Relaxed structures: CsSb2Se4

One point defect at a time was put into CsSb2Se4: Sb vacancy (5-fold site); Se-on-Sb antisite (3-fold site). The perfect cell has 28 atoms. Its lattice was held, and the atoms relaxed.

CsSb2Se4 (P-1), relaxed in PBEsol (VASP):
{"group": "P-1", "cell": {"a": 6.464, "b": 7.088, "c": 9.67, "alpha": 80.12, "beta": 84.89, "gamma": 73.81}, "sites": [["Cs", "2i", 0.3287, 0.3178, 0.9425], ["Sb", "2i", 0.0552, 0.9002, 0.3415], ["Sb", "2i", 0.3409, 0.3106, 0.4694], ["Se", "2i", 0.1053, 0.907, 0.913], ["Se", "2i", 0.1715, 0.5669, 0.2405], ["Se", "2i", 0.2764, 0.6524, 0.6134], ["Se", "2i", 0.4109, 0.0145, 0.2965]]}

A neutral Sb vacancy (5-fold site) in CsSb2Se4 (P-1), 28-atom cell, relaxed in PBEsol (VASP):
27
Lattice="-4.6493 6.6959 -0.1568 -8.2722 -7.0088 -0.1335 -1.2012 -5.2809 9.534" pbc="T T T"
Cs -9.198 -2.31 0.299
Cs -2.585 -2.166 0.567
Se -8.8 -6.197 0.762
Se -6.904 0.56 0.919
Se -5.894 -2.763 2.182
Se -4.18 4.036 2.216
Se -10.249 0.222 2.606
Se -3.364 0.452 2.745
Sb -8.031 -7.296 3.248
Sb -5.798 -0.393 3.213
Se -7.452 2.445 3.349
Se -9.113 -4.04 3.54
Sb -11.579 -4.414 4.302
Sb -5.231 -4.2 4.41
Sb -8.95 -1.49 4.795
Se -11.424 -1.706 5.575
Se -4.441 -1.844 5.891
Sb -6.435 1.854 5.881
Sb -8.087 -5.235 6.246
Se -10.531 -5.962 6.508
Se -2.174 -2.248 6.485
Se -4.089 -5.868 6.656
Se -8.049 -2.745 7.037
Se -5.444 0.946 8.52
Se -7.239 -6.167 8.691
Cs -11.379 -3.406 8.768
Cs -5.033 -3.329 8.976

A neutral Se-on-Sb antisite (3-fold site) in CsSb2Se4 (P-1), 28-atom cell, relaxed in PBEsol (VASP):
28
Lattice="-4.6493 6.6959 -0.1568 -8.2722 -7.0088 -0.1335 -1.2012 -5.2809 9.534" pbc="T T T"
Cs -9.093 -2.383 0.277
Cs -2.654 -2.199 0.584
Se -6.955 0.56 0.719
Se -8.792 -6.124 0.752
Se -4.126 4.157 2.108
Se -5.922 -2.71 2.159
Se -10.03 0.287 2.628
Se -3.627 0.499 2.687
Sb -7.862 -7.155 3.149
Sb -6.076 -0.313 3.184
Se -9.162 -4.089 3.481
Se -2.721 -4.018 3.818
Sb -11.653 -4.256 4.225
Sb -5.259 -4.071 4.386
Sb -8.856 -1.475 4.878
Sb -2.411 -1.325 4.857
Se -11.428 -1.723 5.646
Se -4.837 -1.54 5.754
Sb -8.051 -5.292 6.124
Se -10.543 -6.066 6.421
Se -6.653 1.766 6.41
Se -9.287 -9.635 6.674
Se -4.34 -6.056 6.661
Se -8.126 -2.88 7.082
Se -5.623 0.856 8.475
Se -7.246 -6.213 8.604
Cs -11.374 -3.535 8.814
Cs -5.008 -3.382 8.857
